Crystal record: Eu3Sb2As2 (Fdd2)

The starting structure is that of Sr3As4 (Fdd2), with Sr replaced by Eu, and the As on one of its sites replaced by Sb.

VASP relaxed the atoms and the lattice in PBE+U, with PBE PAW potentials (As, Sb, Eu), a 520 eV cutoff, Gaussian smearing of 0.1 eV, U = 6 eV on Eu f and 5×5×5 k-points along the computed cell's own vectors. The spins are collinear and spin–orbit coupling is left out, so no moment has an orbital part. An atom's moment is the part within a sphere round it, so the atoms' moments needn't add up to the cell's. In a test, a search of spin orders like the one below ended with antiparallel spins for three in four known antiferromagnets, and with parallel ones for seven in eight ferromagnets.

Computing times, on virtual CPUs of a shared server
Method | k-points | Work | Runs | Total CPU time
PBE+U (VASP) | 5×5×5 | 1 cell of 14 atoms, relaxed | 8 | 190 h
A total includes any relaxation, mostly from another method's geometry, and further runs for band edges, spin states, other properties or references, whose cells and meshes can differ.

The PBE+U formation energy is against the pure elements, each relaxed by the same method, and has no fitted corrections. In a test on known compounds, such values lay typically 0.05 eV per atom from measured enthalpies, and over 0.18 in one case of ten. It doesn't show whether the crystal is stable against other compounds.

The crystal is orthorhombic (Fdd2). Its 14-atom cell in POSCAR format:
Eu3Sb2As2
1.0
0 0 6.2006
-7.5642 0 -3.1003
0 -9.3094 -3.1003
As Sb Eu
4 4 6
Direct
0.9113 0.3298 0.5091
0.0725 0.6702 0.4909
0.3315 0.1702 0.0091
0.1522 0.8298 0.9909
0.5284 0.8448 0.6624
0.0212 0.1552 0.3376
0.616 0.3448 0.8376
0.4336 0.6552 0.1624
0.4372 0.996 0.3271
0.1142 0.004 0.6729
0.1912 0.504 0.8271
0.8601 0.496 0.1729
0.496 0.5 0.5
0.746 0 0

Spin moments in μB, in the same order of atoms:
PBE+U: −0.03 −0.03 −0.03 −0.03 −0.04 −0.04 −0.04 −0.04 6.73 6.73 6.73 6.73 6.73 6.73

Net spin moment of the 14-atom cell: PBE+U gives 42.00 μB
Formation energy: PBE+U gives −0.873 eV/atom
Volume: PBE+U gives 31.19 Å³ per atom

In PBE+U the state given has parallel spins, and a gap at the computed k-points. Its spins started with sizes of 7 μB on Eu. The crystal was first relaxed from a start with parallel spins, and one other pattern of signs was then tried at that geometry. The first state is the one given. The other had antiparallel spins that cancel, and lay within 1 meV per atom of Eu of it, above or below. So small a difference leaves the true order open. The relaxation kept the symmetry of the atoms and their starting spins. Any distortions of under 0.02 Å were then averaged out.